Relaxed structures: NaInH2O2

In NaInH2O2, a fraction x of the In atoms was replaced by Ag. Every composition used one cell of 12 atoms with 2 of these sites, and the atoms and the lattice relaxed.

NaInH2O2 (C2), relaxed in PBE (Quantum ESPRESSO):
{"group": "C2", "cell": {"a": 7.095, "b": 7.084, "c": 3.033, "beta": 92.56}, "sites": [["H", "4c", 0.2446, 0.3078, 0.1085], ["In", "2b", 0, 0.5594, 0.5], ["Na", "2b", 0, 0.0564, 0.5], ["O", "4c", 0.2409, 0.7955, 0.5669]]}

NaAgH2O2 (C2), relaxed in PBE (Quantum ESPRESSO):
{"group": "C2", "cell": {"a": 6.532, "b": 6.532, "c": 3.26, "beta": 90.19}, "sites": [["Ag", "2b", 0, 0.5537, 0.5], ["H", "4c", 0.2491, 0.3041, 0.9999], ["Na", "2b", 0, 0.0535, 0.5], ["O", "4c", 0.2496, 0.3035, 0.3019]]}
